Relaxed structures: RuP2

Films of RuP2 with (100) faces were cut to different thicknesses. Each has the bulk's composition, and bare surfaces. The in-plane lattice was held at the bulk's, and all atoms relaxed.

The (100) surface of RuP2 (Pnnm), 5.1 Å film, relaxed in PBEsol (VASP):
6
Lattice="5.8691 0 0 0 2.8615 0 0 0 17.2087" pbc="T T F"
P 2.145 0 6.595
Ru 0.043 0 7.41
P 3.681 0 8.197
P 0.747 1.431 9.012
Ru 2.977 1.431 9.799
P 5.08 1.431 10.614

The (100) surface of RuP2 (Pnnm), 7.7 Å film, relaxed in PBEsol (VASP):
9
Lattice="5.8691 0 0 0 2.8615 0 0 0 19.7599" pbc="T T F"
P 2.141 0 6.524
Ru 0.039 0 7.452
P 3.656 0 8.129
P 0.759 1.431 9.026
Ru 2.935 1.431 9.88
P 5.11 1.431 10.734
P 2.213 0 11.631
Ru 5.83 0 12.308
P 3.728 0 13.236

The (100) surface of RuP2 (Pnnm), 10.2 Å film, relaxed in PBEsol (VASP):
12
Lattice="5.8691 0 0 0 2.8615 0 0 0 22.311" pbc="T T F"
P 2.146 0 6.54
Ru 0.045 0 7.438
P 3.665 0 8.14
P 0.753 1.431 9.023
Ru 2.945 1.431 9.904
P 5.119 1.431 10.702
P 2.184 0 11.609
Ru 0.011 0 12.407
P 3.687 0 13.288
P 0.73 1.431 14.171
Ru 2.979 1.431 14.873
P 5.081 1.431 15.771

The (100) surface of RuP2 (Pnnm), 12.8 Å film, relaxed in PBEsol (VASP):
15
Lattice="5.8691 0 0 0 2.8615 0 0 0 24.8622" pbc="T T F"
P 2.123 0 6.533
Ru 0.024 0 7.443
P 3.643 0 8.133
P 0.731 1.431 9.028
Ru 2.921 1.431 9.896
P 5.092 1.431 10.713
P 2.187 0 11.607
Ru 0 0 12.431
P 3.682 0 13.256
P 0.777 1.431 14.15
Ru 2.948 1.431 14.966
P 5.138 1.431 15.835
P 2.226 0 16.73
Ru 5.845 0 17.419
P 3.746 0 18.329
